Relaxed structures from a DFT study of interstitial Fe in GeSe (Pnma)

They can include metastable forms and reference structures, such as a clean host or a free molecule. Learned potentials proposed many of the starting structures, and made any amorphous part.

A periodic cell (FeGe24Se24, charge +2), relaxed in r2SCAN+rVV10:
49
Lattice="0 -3.7969 -9.0978 0 -11.3908 0 -10.9665 0 -4.5489" pbc="T T T"
Se -9.411 -8.531 -11.568
Se -9.346 -4.717 -11.527
Se -9.477 -12.373 -11.39
Ge -6.911 -8.525 -10.89
Ge -6.887 -4.698 -10.915
Ge -7.082 -12.319 -10.745
Ge -1.45 -12.366 -9.565
Ge -1.422 -8.557 -9.612
Ge -1.455 -4.708 -9.594
Se -7.186 -6.626 -9.25
Se -7.22 -10.416 -9.172
Se -7.19 -2.821 -9.159
Se -3.898 -4.759 -9.07
Se -3.891 -12.397 -8.978
Se -3.869 -8.59 -9.025
Ge -9.617 -6.599 -8.561
Ge -9.66 -10.485 -8.483
Ge -9.624 -2.839 -8.388
Ge -4.249 -2.918 -7.365
Ge -4.129 -10.477 -7.324
Ge -4.12 -6.71 -7.329
Se -1.618 -10.546 -6.85
Se -9.306 -8.513 -6.93
Se -1.571 -6.569 -6.897
Se -9.138 -12.29 -6.768
Se -9.171 -4.777 -6.806
Se -1.806 -2.872 -6.637
Ge -6.81 -8.466 -6.351
Ge -6.626 -4.729 -6.154
Ge -6.563 -12.287 -6.12
Ge -0.691 -8.531 -5.478
Ge -1.401 -12.323 -5.034
Ge -1.35 -4.792 -5.049
Se -3.652 -8.531 -4.922
Se -7.091 -10.229 -4.557
Se -7.137 -6.763 -4.497
Se -7.094 -2.84 -4.506
Se -3.931 -12.318 -4.417
Se -3.87 -4.814 -4.416
Ge -9.632 -2.761 -4.192
Ge -9.644 -10.408 -4.06
Ge -9.704 -6.763 -4.056
Fe -5.684 -8.553 -3.432
Ge -4.07 -10.234 -3.09
Ge -4.066 -6.886 -3.062
Ge -4.171 -2.888 -2.684
Se -1.788 -10.402 -2.246
Se -1.778 -6.708 -2.171
Se -1.69 -2.847 -2.167

A periodic cell (FeGe24Se24, charge +2, atomic moments summing to 2 μB), relaxed in r2SCAN+rVV10:
49
Lattice="0 -3.7969 -9.0978 0 -11.3908 0 -10.9665 0 -4.5489" pbc="T T T"
Se -9.381 -8.506 -11.543
Se -9.286 -4.694 -11.507
Se -9.446 -12.327 -11.398
Ge -6.876 -8.495 -10.863
Ge -6.82 -4.651 -10.878
Ge -7.11 -12.283 -10.653
Ge -1.398 -12.395 -9.554
Ge -1.386 -8.571 -9.595
Ge -1.398 -4.767 -9.567
Se -7.159 -6.592 -9.221
Se -7.23 -10.372 -9.117
Se -7.201 -2.8 -9.117
Se -3.837 -12.408 -8.971
Se -3.836 -8.604 -9.017
Se -3.855 -4.798 -9.013
Ge -9.617 -6.565 -8.575
Ge -9.694 -10.472 -8.461
Ge -9.671 -2.815 -8.407
Ge -4.104 -10.483 -7.313
Ge -4.109 -6.73 -7.309
Ge -4.172 -2.925 -7.33
Se -9.351 -8.48 -6.912
Se -9.17 -12.288 -6.767
Se -1.597 -10.531 -6.818
Se -1.564 -6.612 -6.847
Se -9.209 -4.742 -6.824
Se -1.706 -2.894 -6.685
Ge -6.882 -8.447 -6.406
Ge -6.671 -4.693 -6.181
Ge -6.591 -12.291 -6.14
Ge -0.667 -8.552 -5.436
Ge -1.303 -4.797 -5.054
Ge -1.353 -12.358 -5.044
Se -3.59 -8.614 -4.687
Se -7.13 -10.257 -4.599
Se -7.165 -6.688 -4.569
Se -3.856 -12.378 -4.47
Se -3.812 -4.816 -4.468
Se -7.092 -2.821 -4.505
Ge -9.627 -2.733 -4.161
Ge -9.7 -6.686 -4.073
Ge -9.656 -10.41 -4.047
Fe -5.697 -8.536 -3.422
Ge -4.044 -6.804 -2.965
Ge -4.09 -10.415 -2.914
Ge -4.136 -2.919 -2.766
Se -1.711 -10.465 -2.188
Se -1.669 -2.877 -2.163
Se -1.721 -6.713 -2.144

A periodic cell (FeGe24Se24, charge +2, atomic moments summing to 3.7 μB), relaxed in r2SCAN+rVV10:
49
Lattice="0 -3.7969 -9.0978 0 -11.3908 0 -10.9665 0 -4.5489" pbc="T T T"
Se -9.406 -8.513 -11.568
Se -9.337 -4.746 -11.513
Se -9.487 -12.342 -11.416
Ge -6.894 -8.498 -10.876
Ge -6.859 -4.675 -10.914
Ge -7.127 -12.311 -10.696
Ge -1.409 -12.364 -9.565
Ge -1.375 -8.537 -9.598
Ge -1.401 -4.77 -9.554
Se -7.249 -10.397 -9.166
Se -7.176 -6.598 -9.235
Se -7.228 -2.826 -9.152
Se -3.867 -12.384 -9.008
Se -3.839 -8.594 -9.046
Se -3.874 -4.786 -9.022
Ge -9.62 -6.604 -8.575
Ge -9.708 -10.454 -8.507
Ge -9.697 -2.845 -8.458
Ge -4.207 -2.903 -7.353
Ge -4.123 -10.464 -7.337
Ge -4.132 -6.723 -7.335
Se -9.343 -8.512 -6.921
Se -9.2 -4.755 -6.859
Se -9.225 -12.309 -6.834
Se -1.619 -10.506 -6.816
Se -1.594 -6.607 -6.843
Se -1.741 -2.869 -6.712
Ge -6.856 -8.479 -6.363
Ge -6.679 -12.321 -6.233
Ge -6.68 -4.687 -6.225
Ge -0.643 -8.531 -5.455
Ge -1.361 -12.345 -5.054
Ge -1.319 -4.767 -5.076
Se -7.206 -10.349 -4.643
Se -3.529 -8.589 -4.551
Se -7.237 -6.656 -4.594
Se -7.11 -2.82 -4.555
Se -3.848 -12.36 -4.476
Se -3.804 -4.798 -4.474
Ge -9.644 -2.765 -4.198
Ge -9.777 -6.705 -4.078
Ge -9.722 -10.447 -4.041
Fe -5.7 -8.518 -3.615
Ge -4.091 -10.485 -2.83
Ge -4.035 -6.676 -2.823
Ge -4.15 -2.895 -2.793
Se -1.692 -10.469 -2.169
Se -1.647 -6.665 -2.165
Se -1.682 -2.856 -2.173

A periodic cell (FeGe24Se24, charge +4, atomic moments summing to 2.2 μB), relaxed in r2SCAN+rVV10:
49
Lattice="0 -3.7969 -9.0978 0 -11.3908 0 -10.9665 0 -4.5489" pbc="T T T"
Ge -9.669 -14.172 -13.016
Se -9.275 -8.478 -11.533
Se -9.27 -12.253 -11.402
Se -9.271 -4.681 -11.404
Ge -6.818 -12.196 -10.779
Ge -6.774 -8.435 -10.701
Ge -6.85 -4.668 -10.716
Ge -1.452 -4.818 -9.627
Se -7.144 -10.334 -9.076
Se -3.774 -8.61 -9.128
Se -7.165 -6.567 -9.051
Se -7.235 -2.709 -9.118
Se -3.731 -12.428 -8.923
Se -3.891 -4.789 -8.89
Ge -9.673 -6.574 -8.589
Ge -9.641 -10.375 -8.519
Ge -9.584 -2.69 -8.378
Ge -4.005 -10.443 -7.371
Ge -4.081 -6.812 -7.317
Ge -4.076 -2.858 -7.191
Se -9.367 -8.454 -6.884
Se -1.532 -6.651 -6.89
Se -9.4 -4.647 -6.888
Se -9.335 -12.22 -6.773
Se -1.507 -10.536 -6.758
Se -1.573 -2.968 -6.464
Ge -6.855 -8.335 -6.394
Ge -6.786 -12.245 -6.327
Ge -6.848 -4.639 -6.308
Ge -0.515 -8.485 -5.507
Ge -1.414 -5.004 -4.977
Se -7.213 -10.293 -4.709
Se -7.234 -6.532 -4.638
Se -7.117 -2.747 -4.612
Ge -0.973 -13.071 -4.465
Se -4.051 -12.317 -4.541
Se -3.739 -8.842 -4.519
Se -3.938 -4.994 -4.55
Fe -2.067 -10.803 -4.429
Ge -9.688 -6.658 -4.054
Ge -9.615 -2.697 -4.075
Ge -5.112 -10.485 -3.132
Ge -4.563 -2.99 -3.053
Ge -4.118 -6.923 -2.87
Se -1.934 -2.82 -2.308
Se -1.657 -6.761 -2.246
Se -1.868 -10.488 -2.087
Ge -1.32 -4.812 -0.659
Ge -1.282 -8.567 -0.538

A periodic cell (FeGe24Se24, charge +4, atomic moments summing to 3.7 μB), relaxed in r2SCAN+rVV10:
49
Lattice="0 -3.7969 -9.0978 0 -11.3908 0 -10.9665 0 -4.5489" pbc="T T T"
Ge -9.658 -14.217 -13.023
Se -9.285 -8.511 -11.534
Se -9.289 -12.305 -11.401
Se -9.25 -4.713 -11.409
Ge -6.842 -12.222 -10.78
Ge -6.774 -8.452 -10.693
Ge -6.811 -4.68 -10.72
Ge -1.293 -12.325 -9.62
Ge -1.439 -4.827 -9.618
Se -7.2 -10.37 -9.09
Se -3.788 -8.598 -9.12
Se -7.168 -6.58 -9.052
Se -7.22 -2.733 -9.121
Se -3.728 -12.452 -8.95
Se -3.875 -4.777 -8.914
Ge -9.676 -6.601 -8.578
Ge -9.69 -10.4 -8.484
Ge -9.575 -2.734 -8.388
Ge -4.064 -10.477 -7.407
Ge -4.104 -6.801 -7.318
Ge -4.083 -2.869 -7.189
Se -9.375 -8.47 -6.872
Se -1.56 -6.641 -6.875
Se -9.394 -4.69 -6.885
Se -9.315 -12.247 -6.778
Se -1.55 -10.497 -6.772
Se -1.577 -2.957 -6.502
Ge -6.857 -8.367 -6.414
Ge -6.772 -12.304 -6.34
Ge -6.83 -4.651 -6.304
Ge -0.493 -8.45 -5.522
Ge -1.401 -4.976 -4.976
Se -7.197 -10.343 -4.732
Se -7.245 -6.556 -4.659
Se -7.121 -2.778 -4.594
Ge -0.923 -13.028 -4.53
Se -3.993 -12.286 -4.52
Se -3.798 -8.723 -4.478
Se -3.918 -4.923 -4.532
Fe -2.113 -10.651 -4.428
Ge -9.689 -6.701 -4.052
Ge -9.608 -2.737 -4.083
Ge -5.136 -10.429 -3.147
Ge -4.474 -2.951 -2.976
Ge -4.191 -6.821 -2.812
Se -1.882 -2.829 -2.311
Se -1.696 -6.741 -2.248
Se -1.743 -10.472 -2.083
Ge -1.336 -4.81 -0.649

A periodic cell (FeGe24Se24), relaxed in r2SCAN+rVV10:
49
Lattice="0 -3.7969 -9.0978 0 -11.3908 0 -10.9665 0 -4.5489" pbc="T T T"
Se -9.44 -8.534 -11.59
Se -9.374 -4.73 -11.576
Se -9.461 -12.345 -11.503
Ge -6.941 -8.509 -10.874
Ge -6.869 -4.684 -10.922
Ge -7.067 -12.275 -10.836
Ge -1.43 -12.407 -9.661
Ge -1.527 -4.565 -9.679
Ge -1.469 -8.486 -9.607
Se -7.252 -10.433 -9.21
Se -7.234 -6.63 -9.223
Se -7.221 -2.801 -9.226
Se -3.89 -12.389 -9.015
Se -3.934 -4.775 -9.042
Se -3.881 -8.572 -8.948
Ge -9.637 -6.699 -8.503
Ge -9.694 -10.462 -8.419
Ge -9.649 -2.8 -8.402
Ge -4.256 -2.924 -7.393
Ge -4.083 -10.479 -7.299
Ge -4.09 -6.774 -7.111
Se -1.597 -10.571 -6.862
Se -9.162 -8.55 -6.886
Se -1.54 -6.6 -6.877
Se -9.179 -4.762 -6.851
Se -9.074 -12.307 -6.78
Se -1.792 -2.884 -6.7
Ge -6.643 -4.747 -6.201
Ge -6.357 -12.332 -6.067
Ge -6.385 -8.455 -6.078
Ge -0.676 -8.579 -5.445
Ge -1.311 -4.773 -5.086
Ge -1.498 -12.354 -5.037
Se -3.656 -8.534 -4.976
Se -7.035 -10.331 -4.495
Se -7.134 -6.657 -4.458
Se -3.831 -4.805 -4.471
Se -7.093 -2.865 -4.52
Se -3.965 -12.329 -4.417
Ge -9.64 -2.752 -4.254
Ge -9.697 -6.735 -4.165
Ge -9.615 -10.426 -4.141
Fe -5.633 -8.521 -3.531
Ge -4.031 -6.908 -3.147
Ge -4.197 -2.864 -2.782
Ge -4.558 -10.372 -2.49
Se -1.934 -10.319 -2.342
Se -1.787 -6.667 -2.184
Se -1.726 -2.802 -2.176

A periodic cell (FeGe24Se24, atomic moments summing to 2.2 μB), relaxed in r2SCAN+rVV10:
49
Lattice="0 -3.7969 -9.0978 0 -11.3908 0 -10.9665 0 -4.5489" pbc="T T T"
Se -9.396 -8.527 -11.552
Se -9.384 -4.724 -11.484
Se -9.433 -12.329 -11.446
Ge -6.876 -4.688 -10.87
Ge -7.03 -12.295 -10.786
Ge -6.869 -8.471 -10.827
Ge -1.389 -12.347 -9.66
Ge -1.483 -4.661 -9.659
Ge -1.39 -8.528 -9.603
Se -7.222 -10.406 -9.192
Se -7.22 -6.597 -9.175
Se -7.239 -2.788 -9.172
Se -3.909 -4.774 -9.104
Se -3.853 -12.355 -9.02
Se -3.834 -8.579 -8.976
Ge -9.694 -10.374 -8.492
Ge -9.676 -6.686 -8.518
Ge -9.713 -2.815 -8.467
Ge -4.214 -2.925 -7.414
Ge -4.075 -10.481 -7.313
Ge -4.073 -6.792 -7.147
Se -9.182 -8.528 -6.901
Se -1.552 -6.578 -6.875
Se -9.283 -4.745 -6.86
Se -9.281 -12.279 -6.824
Se -1.578 -10.544 -6.822
Se -1.737 -2.848 -6.746
Ge -6.781 -4.721 -6.264
Ge -6.76 -12.303 -6.241
Ge -6.379 -8.525 -6.062
Ge -0.759 -8.556 -5.392
Ge -1.319 -4.734 -5.106
Ge -1.408 -12.359 -5.037
Se -3.595 -8.409 -4.817
Se -7.165 -2.828 -4.589
Se -3.888 -12.362 -4.462
Se -7.188 -10.436 -4.522
Se -7.13 -6.619 -4.52
Se -3.805 -4.773 -4.536
Ge -9.658 -6.717 -4.119
Ge -9.685 -2.779 -4.139
Ge -9.744 -10.425 -4.042
Fe -5.617 -8.783 -3.595
Ge -4.055 -6.732 -2.94
Ge -4.16 -2.913 -2.837
Ge -4.309 -10.599 -2.628
Se -1.817 -10.359 -2.31
Se -1.642 -6.631 -2.211
Se -1.7 -2.85 -2.187

A periodic cell (FeGe24Se24, charge -2), relaxed in r2SCAN+rVV10:
49
Lattice="0 -3.7969 -9.0978 0 -11.3908 0 -10.9665 0 -4.5489" pbc="T T T"
Se -9.334 -12.301 -11.556
Se -9.315 -8.537 -11.566
Se -9.366 -4.736 -11.481
Ge -6.876 -12.317 -10.891
Ge -6.856 -8.478 -10.883
Ge -6.887 -4.71 -10.868
Ge -1.344 -12.334 -9.632
Ge -1.389 -4.768 -9.582
Se -7.233 -10.401 -9.23
Se -7.246 -6.625 -9.195
Se -7.233 -2.802 -9.197
Se -3.798 -12.438 -9.111
Se -3.81 -8.59 -9.063
Se -3.852 -4.819 -9.02
Ge -9.647 -10.414 -8.451
Ge -9.742 -6.672 -8.539
Ge -9.715 -2.818 -8.534
Ge -4.114 -10.533 -7.419
Ge -4.086 -6.722 -7.319
Ge -4.066 -2.9 -7.323
Se -9.213 -12.342 -6.845
Se -9.22 -8.494 -6.835
Se -9.263 -4.711 -6.823
Se -1.67 -10.45 -6.682
Se -1.658 -2.812 -6.679
Se -1.642 -6.793 -6.632
Ge -6.769 -4.681 -6.286
Ge -6.675 -12.275 -6.25
Ge -6.625 -8.5 -6.236
Ge -1.353 -4.764 -5.129
Ge -0.902 -12.082 -4.819
Ge -0.948 -8.713 -4.794
Se -4.025 -12.328 -4.556
Se -7.201 -10.4 -4.593
Se -4.085 -8.599 -4.575
Se -7.069 -6.585 -4.59
Se -7.101 -2.797 -4.594
Se -3.821 -4.758 -4.508
Fe -2.446 -10.425 -4.273
Ge -9.579 -6.621 -4.19
Ge -9.694 -10.439 -4.095
Ge -9.621 -2.816 -4.135
Ge -4.447 -10.469 -2.902
Ge -4.239 -6.708 -2.89
Ge -4.209 -2.815 -2.873
Se -1.733 -6.725 -2.3
Se -1.432 -10.47 -2.188
Se -1.689 -2.821 -2.24
Ge -1.36 -4.765 -0.611

A periodic cell (FeGe24Se24, charge -1, atomic moments summing to 1.2 μB), relaxed in r2SCAN+rVV10:
49
Lattice="0 -3.7969 -9.0978 0 -11.3908 0 -10.9665 0 -4.5489" pbc="T T T"
Se -9.438 -8.537 -11.584
Se -9.372 -4.746 -11.567
Se -9.439 -12.364 -11.498
Ge -6.858 -4.715 -10.91
Ge -7.028 -12.283 -10.825
Ge -6.92 -8.532 -10.843
Ge -1.508 -4.58 -9.701
Ge -1.439 -8.511 -9.624
Se -7.27 -10.436 -9.185
Se -7.227 -6.656 -9.184
Se -7.221 -2.823 -9.219
Se -3.913 -4.768 -9.054
Se -3.871 -12.37 -9.003
Se -3.876 -8.556 -8.949
Ge -9.649 -6.726 -8.487
Ge -9.734 -10.444 -8.426
Ge -9.668 -2.83 -8.448
Ge -4.2 -2.928 -7.391
Ge -4.075 -10.456 -7.298
Ge -4.061 -6.783 -7.076
Se -9.182 -8.572 -6.882
Se -1.527 -6.577 -6.87
Se -9.225 -4.771 -6.853
Se -9.166 -12.333 -6.816
Se -1.591 -10.552 -6.829
Se -1.734 -2.86 -6.73
Ge -6.696 -4.776 -6.222
Ge -6.468 -12.329 -6.113
Ge -6.212 -8.504 -5.984
Ge -0.656 -8.552 -5.418
Ge -1.345 -4.748 -5.086
Ge -1.477 -12.354 -5.043
Se -3.609 -8.428 -4.881
Se -3.967 -12.3 -4.478
Se -7.09 -10.43 -4.499
Se -7.163 -6.645 -4.469
Se -3.845 -4.76 -4.545
Se -7.107 -2.88 -4.55
Ge -9.652 -10.448 -4.152
Ge -9.649 -2.763 -4.234
Ge -9.718 -6.759 -4.147
Fe -5.629 -8.528 -3.556
Ge -4.152 -6.747 -2.944
Ge -4.198 -2.858 -2.877
Ge -4.531 -10.417 -2.55
Se -1.917 -10.319 -2.353
Se -1.731 -6.636 -2.213
Se -1.734 -2.815 -2.197
Ge -1.41 -8.569 -0.603

A periodic cell (FeGe24Se24, charge -1, atomic moments summing to 2.7 μB), relaxed in r2SCAN+rVV10:
49
Lattice="0 -3.7969 -9.0978 0 -11.3908 0 -10.9665 0 -4.5489" pbc="T T T"
Se -9.388 -8.527 -11.561
Se -9.473 -12.316 -11.46
Se -9.421 -4.727 -11.486
Ge -6.917 -4.714 -10.904
Ge -7.066 -12.274 -10.795
Ge -6.849 -8.479 -10.832
Ge -1.5 -4.667 -9.666
Ge -1.408 -12.351 -9.616
Ge -1.392 -8.532 -9.613
Se -7.239 -10.391 -9.184
Se -7.24 -6.611 -9.168
Se -7.245 -2.796 -9.193
Se -3.916 -12.377 -9.089
Se -3.949 -4.782 -9.148
Se -3.839 -8.562 -8.996
Ge -9.676 -6.723 -8.469
Ge -9.703 -2.808 -8.456
Ge -9.716 -10.353 -8.442
Ge -4.267 -2.93 -7.447
Ge -4.085 -10.496 -7.347
Ge -4.061 -6.766 -7.164
Se -9.135 -8.538 -6.858
Se -9.257 -12.285 -6.81
Se -1.599 -10.527 -6.842
Se -1.525 -6.581 -6.842
Se -9.304 -4.713 -6.822
Se -1.789 -2.853 -6.772
Ge -6.806 -4.732 -6.256
Ge -6.726 -12.291 -6.181
Ge -6.076 -8.539 -6.076
Ge -0.536 -8.479 -5.409
Ge -1.442 -12.33 -5.086
Ge -1.327 -4.712 -5.111
Se -3.579 -8.438 -4.762
Se -3.926 -12.343 -4.474
Se -7.195 -10.457 -4.471
Se -7.123 -6.621 -4.537
Se -3.806 -4.788 -4.544
Se -7.156 -2.839 -4.546
Ge -9.665 -6.737 -4.153
Ge -9.686 -2.766 -4.157
Ge -9.743 -10.424 -4.065
Fe -5.664 -8.773 -3.62
Ge -4.075 -6.737 -2.92
Ge -4.156 -2.905 -2.862
Ge -4.333 -10.608 -2.561
Se -1.829 -10.369 -2.298
Se -1.65 -6.654 -2.192
Se -1.692 -2.853 -2.203

A periodic cell (FeGe24Se24, charge +1, atomic moments summing to 1 μB), relaxed in r2SCAN+rVV10:
49
Lattice="0 -3.7969 -9.0978 0 -11.3908 0 -10.9665 0 -4.5489" pbc="T T T"
Se -9.401 -8.491 -11.529
Se -9.327 -4.672 -11.468
Se -9.435 -12.313 -11.41
Ge -6.867 -8.452 -10.851
Ge -7.032 -12.27 -10.779
Ge -6.843 -4.628 -10.847
Ge -1.387 -12.406 -9.651
Ge -1.48 -4.699 -9.666
Ge -1.421 -8.557 -9.621
Se -7.181 -10.377 -9.182
Se -7.183 -6.564 -9.197
Se -3.893 -4.79 -9.111
Se -7.197 -2.736 -9.14
Se -3.828 -12.412 -9.013
Se -3.853 -8.629 -8.981
Ge -9.643 -6.607 -8.566
Ge -9.646 -10.416 -8.495
Ge -9.672 -2.759 -8.43
Ge -4.212 -2.957 -7.407
Ge -4.063 -10.547 -7.315
Ge -4.12 -6.83 -7.19
Se -9.24 -8.484 -6.916
Se -1.576 -6.603 -6.88
Se -9.185 -12.239 -6.783
Se -1.552 -10.593 -6.848
Se -9.288 -4.716 -6.843
Se -1.752 -2.907 -6.692
Ge -6.708 -8.443 -6.236
Ge -6.788 -4.696 -6.226
Ge -6.627 -12.267 -6.142
Ge -0.779 -8.584 -5.417
Ge -1.343 -4.803 -5.07
Ge -1.418 -12.381 -5.033
Se -3.675 -8.543 -4.985
Se -7.111 -10.275 -4.529
Se -7.151 -6.639 -4.522
Se -3.855 -4.842 -4.465
Se -7.163 -2.813 -4.534
Se -3.934 -12.383 -4.436
Ge -9.691 -6.682 -4.062
Ge -9.688 -2.722 -4.117
Ge -9.675 -10.382 -4.017
Fe -5.588 -8.655 -3.453
Ge -4.002 -6.939 -3.129
Ge -4.27 -10.462 -2.78
Ge -4.179 -2.938 -2.755
Se -1.801 -10.396 -2.332
Se -1.726 -6.699 -2.21
Se -1.7 -2.877 -2.199

A periodic cell (FeGe24Se24, charge +1, atomic moments summing to 2.9 μB), relaxed in r2SCAN+rVV10:
49
Lattice="0 -3.7969 -9.0978 0 -11.3908 0 -10.9665 0 -4.5489" pbc="T T T"
Se -9.361 -8.512 -11.504
Se -9.277 -4.71 -11.5
Se -9.394 -12.334 -11.387
Ge -6.86 -8.499 -10.835
Ge -6.807 -4.666 -10.843
Ge -7.011 -12.3 -10.63
Ge -1.389 -12.37 -9.589
Ge -1.381 -8.545 -9.608
Ge -1.405 -4.754 -9.6
Se -7.184 -6.601 -9.191
Se -7.247 -10.367 -9.094
Se -7.219 -2.828 -9.078
Se -3.839 -12.382 -8.99
Se -3.834 -8.6 -9.013
Se -3.858 -4.786 -9.03
Ge -9.669 -6.574 -8.606
Ge -9.727 -10.447 -8.527
Ge -9.707 -2.846 -8.477
Ge -4.094 -10.481 -7.305
Ge -4.1 -6.722 -7.31
Ge -4.136 -2.913 -7.336
Se -9.411 -8.485 -6.941
Se -9.296 -12.309 -6.832
Se -1.582 -10.514 -6.828
Se -1.575 -6.607 -6.85
Se -9.283 -4.754 -6.849
Se -1.661 -2.885 -6.725
Ge -6.93 -8.462 -6.453
Ge -6.761 -12.319 -6.275
Ge -6.76 -4.705 -6.266
Ge -0.862 -8.553 -5.334
Ge -1.339 -12.36 -5.068
Ge -1.329 -4.775 -5.068
Se -7.196 -10.318 -4.698
Se -3.501 -8.555 -4.651
Se -7.191 -6.688 -4.627
Se -7.121 -2.825 -4.582
Se -3.828 -12.372 -4.515
Se -3.821 -4.791 -4.525
Ge -9.631 -2.79 -4.115
Ge -9.688 -10.414 -4.027
Ge -9.701 -6.681 -4.031
Fe -5.754 -8.608 -3.509
Ge -4.118 -10.431 -2.911
Ge -4.061 -6.755 -2.919
Ge -4.161 -2.904 -2.838
Se -1.721 -10.445 -2.213
Se -1.673 -6.672 -2.164
Se -1.692 -2.863 -2.192

A periodic cell (FeGe24Se24, charge +3, atomic moments summing to 2.9 μB), relaxed in r2SCAN+rVV10:
49
Lattice="0 -3.7969 -9.0978 0 -11.3908 0 -10.9665 0 -4.5489" pbc="T T T"
Ge -9.691 -14.198 -13.021
Se -9.292 -8.497 -11.516
Se -9.313 -12.28 -11.393
Se -9.288 -4.697 -11.396
Ge -6.844 -12.208 -10.784
Ge -6.759 -8.436 -10.702
Ge -6.843 -4.68 -10.737
Ge -1.356 -12.364 -9.596
Ge -1.456 -4.82 -9.628
Se -7.131 -10.341 -9.072
Se -3.796 -8.611 -9.137
Se -7.206 -2.736 -9.125
Se -7.157 -6.571 -9.049
Se -3.791 -12.434 -8.949
Se -3.899 -4.804 -8.927
Ge -9.658 -6.593 -8.565
Ge -9.621 -10.373 -8.509
Ge -9.569 -2.73 -8.404
Ge -4.084 -10.454 -7.383
Ge -4.095 -6.816 -7.327
Ge -4.12 -2.885 -7.207
Se -9.352 -8.46 -6.863
Se -1.551 -6.639 -6.9
Se -9.393 -4.674 -6.875
Se -9.33 -12.243 -6.792
Se -1.565 -10.504 -6.79
Se -1.591 -2.95 -6.515
Ge -6.845 -8.366 -6.367
Ge -6.793 -12.285 -6.295
Ge -6.844 -4.656 -6.275
Ge -0.53 -8.475 -5.522
Ge -1.388 -4.973 -5.004
Se -7.22 -10.322 -4.685
Ge -0.9 -12.995 -4.577
Se -7.223 -6.554 -4.605
Se -7.145 -2.772 -4.58
Se -4.03 -12.3 -4.525
Se -3.77 -8.767 -4.503
Se -3.893 -4.937 -4.542
Fe -2.069 -10.718 -4.443
Ge -9.689 -6.676 -4.057
Ge -9.636 -2.722 -4.068
Ge -5.083 -10.462 -3.127
Ge -4.411 -2.941 -2.995
Ge -4.147 -6.864 -2.854
Se -1.835 -2.815 -2.326
Se -1.664 -6.772 -2.228
Se -1.784 -10.483 -2.092
Ge -1.347 -4.817 -0.651

A periodic cell (FeGe24Se24, charge +3, atomic moments summing to 4.4 μB), relaxed in r2SCAN+rVV10:
49
Lattice="0 -3.7969 -9.0978 0 -11.3908 0 -10.9665 0 -4.5489" pbc="T T T"
Ge -9.756 -14.196 -12.982
Se -9.305 -8.494 -11.489
Se -9.328 -12.274 -11.384
Se -9.339 -4.697 -11.36
Ge -6.866 -12.22 -10.781
Ge -6.877 -4.702 -10.757
Ge -6.772 -8.47 -10.706
Se -3.695 -12.464 -9.051
Se -7.139 -10.366 -9.074
Se -3.685 -8.601 -9.148
Se -7.222 -2.743 -9.133
Se -7.118 -6.587 -9.049
Se -3.837 -4.769 -9.002
Ge -9.61 -6.613 -8.582
Ge -9.647 -10.387 -8.481
Ge -9.589 -2.739 -8.438
Ge -4.049 -10.493 -7.482
Ge -4.078 -6.784 -7.385
Ge -4.106 -2.87 -7.295
Se -9.332 -8.45 -6.855
Se -9.377 -4.689 -6.907
Se -9.288 -12.272 -6.806
Se -1.554 -6.656 -6.815
Se -1.558 -10.524 -6.701
Se -1.615 -2.966 -6.523
Ge -6.838 -8.38 -6.357
Ge -6.77 -12.332 -6.288
Ge -6.829 -4.638 -6.25
Ge -0.508 -8.482 -5.467
Ge -1.417 -4.961 -4.949
Se -7.273 -10.355 -4.708
Ge -0.968 -12.973 -4.601
Se -7.255 -6.546 -4.619
Se -4.088 -12.32 -4.466
Se -3.922 -4.917 -4.508
Se -7.178 -2.777 -4.548
Fe -2.335 -10.649 -4.398
Se -3.928 -8.717 -4.445
Ge -9.714 -6.653 -4.036
Ge -9.687 -2.726 -4.039
Ge -5.251 -10.408 -3.104
Ge -4.394 -2.983 -2.893
Ge -4.161 -6.798 -2.756
Se -1.82 -2.833 -2.357
Se -1.646 -6.757 -2.305
Se -1.455 -10.472 -2.18
Ge -1.222 -4.823 -0.71
Ge -1.373 -1.012 -0.57
Ge -1.228 -8.54 -0.547

A periodic cell (FeGe24Se24, charge +3, atomic moments summing to 1.1 μB), relaxed in r2SCAN+rVV10:
49
Lattice="0 -3.7969 -9.0978 0 -11.3908 0 -10.9665 0 -4.5489" pbc="T T T"
Se -9.398 -8.528 -11.602
Se -9.348 -4.724 -11.548
Se -9.495 -12.373 -11.402
Ge -6.907 -8.527 -10.901
Ge -6.895 -4.706 -10.925
Ge -7.153 -12.327 -10.703
Ge -1.42 -8.551 -9.597
Ge -1.458 -4.719 -9.568
Ge -1.458 -12.371 -9.517
Se -7.189 -6.633 -9.262
Se -7.237 -10.411 -9.17
Se -7.207 -2.833 -9.159
Se -3.91 -4.767 -9.074
Se -3.912 -12.39 -9.004
Se -3.871 -8.581 -9.035
Ge -9.614 -6.588 -8.557
Ge -9.683 -10.502 -8.472
Ge -9.637 -2.846 -8.355
Ge -4.289 -2.911 -7.391
Ge -4.15 -10.466 -7.341
Ge -4.136 -6.697 -7.342
Se -9.352 -8.519 -6.914
Se -1.584 -6.573 -6.891
Se -9.112 -12.289 -6.757
Se -1.637 -10.525 -6.846
Se -9.122 -4.781 -6.801
Se -1.849 -2.865 -6.652
Ge -6.882 -8.476 -6.428
Ge -6.52 -12.318 -6.117
Ge -6.558 -4.708 -6.13
Ge -0.641 -8.527 -5.5
Ge -1.392 -12.325 -5.054
Ge -1.318 -4.779 -5.076
Se -3.625 -8.526 -4.832
Se -7.094 -10.241 -4.572
Se -7.116 -6.778 -4.507
Se -7.08 -2.835 -4.496
Se -3.919 -12.331 -4.424
Se -3.834 -4.792 -4.419
Ge -9.633 -2.758 -4.23
Ge -9.655 -10.429 -4.08
Ge -9.7 -6.75 -4.086
Fe -5.691 -8.559 -3.449
Ge -4.035 -10.274 -3.084
Ge -4.055 -6.813 -3.02
Ge -4.154 -2.889 -2.673
Se -1.774 -10.408 -2.211
Se -1.676 -2.841 -2.151
Se -1.773 -6.715 -2.135
